Relaxed structures: Ca2TiRh4As3

One point defect at a time was put into Ca2TiRh4As3: Rh-on-As antisite (5-fold site); Ca interstitial; Rh interstitial. The perfect cell has 30 atoms. Its lattice was held, and the atoms relaxed.

Ca2TiRh4As3 (P-4m2), relaxed in r2SCAN:
{"group": "P-4m2", "cell": {"a": 4.048, "c": 10.787}, "sites": [["As", "1b", 0.5, 0.5, 0], ["As", "2g", 0, 0.5, 0.3655], ["Ca", "2g", 0, 0.5, 0.7397], ["Rh", "1c", 0.5, 0.5, 0.5], ["Rh", "1d", 0, 0, 0.5], ["Rh", "2g", 0, 0.5, 0.139], ["Ti", "1a", 0, 0, 0]]}

Ca2TiRh4As3 (P-4m2), relaxed in PBEsol:
{"group": "P-4m2", "cell": {"a": 4.018, "c": 10.736}, "sites": [["As", "1b", 0.5, 0.5, 0], ["As", "2g", 0, 0.5, 0.3655], ["Ca", "2g", 0, 0.5, 0.7401], ["Rh", "1c", 0.5, 0.5, 0.5], ["Rh", "1d", 0, 0, 0.5], ["Rh", "2g", 0, 0.5, 0.1392], ["Ti", "1a", 0, 0, 0]]}

A neutral Rh-on-As antisite (5-fold site) in Ca2TiRh4As3 (P-4m2), 30-atom cell, relaxed in r2SCAN:
30
Lattice="4.0475 4.0475 0 -4.0475 8.095 0 0 0 10.7868" pbc="T T T"
Ti 0.067 4.14 0.027
Ti -0.067 12.05 0.027
As 2.06 6.174 0.178
As -2.06 10.016 0.178
Rh 2.024 4.048 1.53
Rh -2.004 4.399 1.456
Rh -2.044 7.744 1.456
Ca 0 2.024 2.791
Ca 0.126 6.108 2.892
Ca -0.126 10.082 2.892
As -1.983 4.082 3.949
As -2.065 8.06 3.949
As 2.024 4.048 3.997
Rh 1.982 1.997 5.343
Rh 2.065 6.098 5.343
Rh 0 8.095 5.342
Rh 4.045 4.044 5.369
Rh 0.002 4.051 5.369
Rh -2.024 6.071 5.418
As 0.035 6.096 6.777
As -0.035 10.094 6.777
Rh 0 2.024 7.085
Ca 2.024 4.048 7.874
Ca -1.966 4.055 7.922
Ca -2.081 8.088 7.922
Rh 0.134 6.096 9.257
Rh -0.134 10.094 9.257
Rh 0 2.024 9.456
As -2.024 6.071 10.435
Ti 0 8.095 10.748

A neutral Rh-on-As antisite (5-fold site) in Ca2TiRh4As3 (P-4m2), 30-atom cell, relaxed in PBEsol:
30
Lattice="4.0181 4.0181 0 -4.0181 8.0362 0 0 0 10.7363" pbc="T T T"
Ti 0.066 4.112 0.025
Ti -0.066 11.961 0.025
As 2.044 6.134 0.179
As -2.044 9.938 0.179
Rh 2.009 4.018 1.527
Rh -1.988 4.378 1.456
Rh -2.03 7.677 1.456
Ca 0 2.009 2.773
Ca 0.131 6.066 2.874
Ca -0.131 10.006 2.874
As -1.968 4.057 3.924
As -2.051 7.997 3.924
As 2.009 4.018 3.972
Rh 1.964 1.981 5.322
Rh 0.004 4.019 5.348
Rh 4.014 4.017 5.348
Rh 2.054 6.055 5.322
Rh 0 8.036 5.314
Rh -2.009 6.027 5.394
As 0.037 6.053 6.749
As -0.037 10.02 6.749
Rh 0 2.009 7.044
Ca 2.009 4.018 7.841
Ca -1.947 4.025 7.889
Ca -2.072 8.03 7.889
Rh 0.14 6.057 9.209
Rh -0.14 10.016 9.209
Rh 0 2.009 9.411
As -2.009 6.027 10.377
Ti 0 8.036 10.707

A neutral Ca interstitial in Ca2TiRh4As3 (P-4m2), 30-atom cell, relaxed in r2SCAN:
31
Lattice="4.0475 4.0475 0 -4.0475 8.095 0 0 0 10.7868" pbc="T T T"
Ti -0.156 4.199 0.276
Ti -0.113 11.171 0.489
As 1.833 6.34 0.572
As -2.12 9.639 0.704
Rh -2.234 4.62 1.532
Rh 1.941 4.057 1.622
Rh -2.054 7.389 1.562
Ca -0.094 1.944 2.854
Ca 0.075 6.079 2.993
Ca -0.194 9.95 3.141
As -2.051 4.105 3.908
As -2.075 7.89 3.941
As 1.967 3.99 3.998
Rh 2.011 6.074 5.272
Rh -0.02 8 5.346
Rh -2.115 9.981 5.286
Rh -0.019 12.067 5.327
Rh -0.07 4.01 5.357
Rh -2.019 5.999 5.499
As -0.057 10.017 6.733
As -0.033 1.98 6.786
As 0.054 6.031 6.87
Ca 2.003 3.967 7.334
Ca -1.967 7.993 7.843
Ca -1.994 4.038 7.894
Rh -0.069 10.113 9.104
Rh 0.348 5.919 9.3
Ca -0.424 1.374 9.532
Rh 1.535 3.212 9.814
As -1.954 6.03 10.245
Ti -0.055 8.128 10.669

A neutral Ca interstitial in Ca2TiRh4As3 (P-4m2), 30-atom cell, relaxed in PBEsol:
31
Lattice="4.0181 4.0181 0 -4.0181 8.0362 0 0 0 10.7363" pbc="T T T"
Ti -0.183 4.142 0.291
Ti -0.107 11.114 0.491
As 1.81 6.284 0.564
As -2.121 9.57 0.692
Rh -2.228 4.585 1.528
Rh 1.917 4.019 1.614
Rh -2.02 7.329 1.559
Ca -0.098 1.926 2.84
Ca 0.08 6.032 2.978
Ca -0.198 9.875 3.112
As -2.035 4.075 3.889
As -2.057 7.832 3.918
As 1.954 3.958 3.976
Rh -0.066 3.982 5.332
Rh 2.001 6.031 5.254
Rh -0.019 7.942 5.328
Rh -2.097 9.908 5.262
Rh -0.016 11.98 5.302
Rh -2.002 5.955 5.473
As -0.059 9.945 6.704
As -0.025 1.97 6.759
As 0.057 5.988 6.843
Ca 1.998 3.948 7.3
Ca -1.957 7.94 7.811
Ca -1.977 4.01 7.864
Rh -0.081 10.045 9.063
Rh 0.354 5.862 9.255
Ca -0.415 1.371 9.482
Rh 1.539 3.202 9.759
As -1.936 5.987 10.19
Ti -0.06 8.073 10.612

A neutral Rh interstitial in Ca2TiRh4As3 (P-4m2), 30-atom cell, relaxed in r2SCAN:
31
Lattice="4.0475 4.0475 0 -4.0475 8.095 0 0 0 10.7868" pbc="T T T"
Ti 0.063 3.94 0.13
Ti 3.958 4.079 0.13
As -2.037 6.033 0.368
Rh 2.054 2.785 1.517
Rh 1.967 5.234 1.517
Rh 2.026 7.904 1.501
Rh -2.053 8.21 1.501
Ca -0.186 6.056 2.928
Ca 0.159 10.057 2.928
Ca -0.013 1.986 3.112
As 2.01 4.009 3.837
As 2 8.007 3.968
As -2.027 8.106 3.968
Rh 0.005 4.024 5.351
Rh -2.037 6.033 5.357
Rh 1.971 6.004 5.434
Rh -0.013 8.057 5.407
Rh -1.998 10.11 5.434
Rh -0.032 12.09 5.351
As -0.013 1.986 6.762
As -0.069 6.012 6.846
As 0.042 10.102 6.846
Ca 1.985 7.978 7.81
Ca -2.012 8.136 7.81
Ca 2.01 4.009 7.94
Rh -0.013 1.986 9.203
Rh -0.453 6.025 9.303
Rh 0.426 10.089 9.303
As 1.872 6.248 10.221
As -1.899 9.866 10.221
Ti -0.013 8.057 10.77

A neutral Rh interstitial in Ca2TiRh4As3 (P-4m2), 30-atom cell, relaxed in PBEsol:
31
Lattice="4.0181 4.0181 0 -4.0181 8.0362 0 0 0 10.7363" pbc="T T T"
Ti 0.076 3.91 0.129
Ti 3.915 4.051 0.129
As -2.022 5.989 0.367
Rh 2.044 2.758 1.522
Rh 1.947 5.202 1.522
Rh 2.016 7.846 1.496
Rh -2.043 8.151 1.496
Ca -0.193 6.013 2.913
Ca 0.166 9.983 2.913
Ca -0.013 1.971 3.095
As 1.996 3.98 3.815
As 1.983 7.946 3.946
As -2.01 8.051 3.946
Rh 0.003 3.993 5.327
Rh -2.022 5.989 5.333
Rh -0.03 12.004 5.327
Rh 1.954 5.957 5.402
Rh -0.013 7.998 5.384
Rh -1.981 10.04 5.402
As -0.013 1.971 6.73
As -0.071 5.965 6.818
As 0.044 10.032 6.818
Ca 1.965 7.916 7.775
Ca -1.991 8.081 7.775
Ca 1.996 3.98 7.906
Rh -0.013 1.971 9.153
Rh -0.456 5.972 9.253
Rh 0.43 10.025 9.253
As 1.853 6.207 10.17
As -1.88 9.789 10.17
Ti -0.013 7.998 10.727
